Relaxed structures: PbAs2O6

Films of PbAs2O6 with (11-20) faces were cut to different thicknesses. Each has the bulk's composition, and bare surfaces. Indices refer to the conventional cell of the ordered crystal (P-31m). The in-plane lattice was held at the bulk's, and all atoms relaxed.

The (11-20) surface of PbAs2O6 (P-31m), 5.0 Å film, relaxed in PBE (GPAW):
18
Lattice="5.5577 0 0 0 8.6261 0 0 0 17.404" pbc="T T F"
Pb 0.359 4.313 6.715
O 4.602 2.35 6.825
O 4.602 6.276 6.825
O 2.701 0 7.217
O 2.071 2.519 7.789
O 2.071 6.107 7.789
As 3.654 1.416 7.865
As 3.654 7.21 7.865
O 4.858 0 8.355
O 0.699 4.313 9.049
As 1.904 2.897 9.539
As 1.904 5.729 9.539
O 3.487 1.794 9.615
O 3.487 6.832 9.615
O 2.857 4.313 10.187
O 0.956 1.963 10.579
O 0.956 6.663 10.579
Pb 5.199 0 10.689

The (11-20) surface of PbAs2O6 (P-31m), 7.5 Å film, relaxed in PBE (GPAW):
27
Lattice="5.5577 0 0 0 8.6261 0 0 0 19.8919" pbc="T T F"
O 3.117 2.546 6.267
O 3.117 6.081 6.267
O 3.809 0 6.879
Pb 4.473 4.313 6.893
As 2.8 1.406 7.51
As 2.8 7.22 7.51
O 1.567 0 7.749
O 1.652 2.537 8.516
O 1.652 6.089 8.516
O 3.868 1.639 8.956
O 3.868 6.987 8.956
O 3.733 4.313 9.201
Pb 0 0 9.946
As 2.779 2.852 9.946
As 2.779 5.774 9.946
O 1.825 4.313 10.691
O 1.689 1.639 10.935
O 1.689 6.987 10.935
O 3.905 2.537 11.376
O 3.905 6.089 11.376
O 3.991 0 12.143
As 2.758 1.406 12.382
As 2.758 7.22 12.382
O 1.749 0 13.012
Pb 1.085 4.313 12.999
O 2.441 2.546 13.625
O 2.441 6.081 13.625

The (11-20) surface of PbAs2O6 (P-31m), 10.0 Å film, relaxed in PBE (GPAW):
36
Lattice="5.5577 0 0 0 8.6261 0 0 0 22.3798" pbc="T T F"
O 3.263 2.54 6.311
O 3.263 6.086 6.311
Pb 4.603 4.313 7.008
O 4.01 0 7.063
As 2.898 1.403 7.534
As 2.898 7.223 7.534
O 1.662 0 7.581
O 1.614 2.453 8.476
O 1.614 6.173 8.476
O 3.857 1.693 9.044
O 3.857 6.933 9.044
O 3.63 4.313 9.204
Pb 0.081 0 9.759
As 2.65 2.866 9.948
As 2.65 5.76 9.948
O 1.62 4.313 10.554
O 1.752 1.571 10.952
O 1.752 7.055 10.952
O 3.805 2.742 11.428
O 3.805 5.884 11.428
O 3.937 0 11.825
As 2.908 1.447 12.431
As 2.908 7.179 12.431
Pb 5.476 4.313 12.621
O 1.928 0 13.176
O 1.701 2.62 13.336
O 1.701 6.006 13.336
O 3.944 1.86 13.904
O 3.944 6.766 13.904
As 2.659 2.91 14.845
O 3.896 4.313 14.799
As 2.659 5.717 14.845
O 1.548 4.313 15.316
Pb 0.954 0 15.372
O 2.295 1.773 16.069
O 2.295 6.853 16.069
